Computed properties of BaNi2Sn2O7 (I4/mmm)

The starting structure is a calculated one from the Alexandria database (agm004588353).

Our DFT code relaxed the cell in HSE06, with our DFT code's soft PAW datasets, plane waves to 420 eV, Gaussian smearing of 0.1 eV, and energies, forces and stresses corrected to twice the k-points along each axis by r2SCAN's change. That geometry also served for PBEsol+SOC (VASP). A copy was also relaxed with r2SCAN (our DFT code).

Computing times, on virtual CPUs of a shared AMD EPYC server
Method | k-points | One run
HSE06 (our DFT code) | 4×4×4 | 93 s on 2 CPUs
r2SCAN (our DFT code) | 7×7×7 | 1.8 min on 1 CPU
PBEsol+SOC (VASP) | 7×7×7 | not given
r2SCAN (our DFT code, second run) | 7×7×7 | 64 s on 1 CPU
PBEsol+DMFT (w2dynamics) | 8×8×8 | not given
One run is the wall time to compute the 12-atom cell from scratch, at fixed geometry with those k-points, plus any analysis of its bands, orbitals and charges, which differs between methods. Semilocal runs correct the energies, forces and stresses of HSE06 (our DFT code) for a coarse k-mesh, and a single run's time leaves them out. DMFT's k-points and times are for primitive cells, which can have fewer atoms, and one run covers its bands and all the iterations of its loop.

The HSE06 k-mesh is coarse, which can put its gap about 0.05 eV off. Bulk BaNi2Sn2O7 was computed with parallel spins. At its relaxed geometry under PBEsol, the lower of two antiparallel starts ends about 185 meV per magnetic atom lower, so the moment, gap and stability given are not the ground state's.

The crystal is tetragonal (I4/mmm). Its primitive cell in fractional coordinates:
a, b, c = 4.144, 4.144, 8.987 Å; α, β, γ = 103.33°, 76.67°, 90°
O 0.5 0.5 0
O 0.2621 0.7379 0.4758
O 0.7379 0.2621 0.5242
O 0.6231 0.8769 0.7537
O 0.3769 0.1231 0.2463
O 0.1231 0.3769 0.7537
O 0.8769 0.6231 0.2463
Ni 0.75 0.75 0.5
Ni 0.25 0.25 0.5
Sn 0.3814 0.6186 0.2373
Sn 0.6186 0.3814 0.7627
Ba 0 0 0

Property | Method and value
Band gap (eV) | HSE06 gives 2.49, r2SCAN gives 1.00, PBEsol+SOC gives 0.00
Formation energy (eV/atom) | HSE06 gives −1.800, r2SCAN gives −1.817
Spin moment per atom (μB) | HSE06 gives 0.33, r2SCAN gives 0.33, PBEsol+SOC gives 0.32
Volume per atom (Å³) | HSE06 gives 12.16, r2SCAN gives 12.19

Dynamical mean-field theory (PBEsol+DMFT in w2dynamics; U = 8.9 eV and J = 0.93 eV on Ni d; a static U of 8 eV on O p) describes the paramagnet at 600 K. Such results depend on U and J, and a gap is typically 0.6 eV off. The paramagnet is an insulator, whose gap is set by a wide band with few states. It has a gap of about 2.4 eV and unscreened d moments of up to 1.9 μB.

At 0 K, HSE06 finds no imaginary vibration at the zone centre.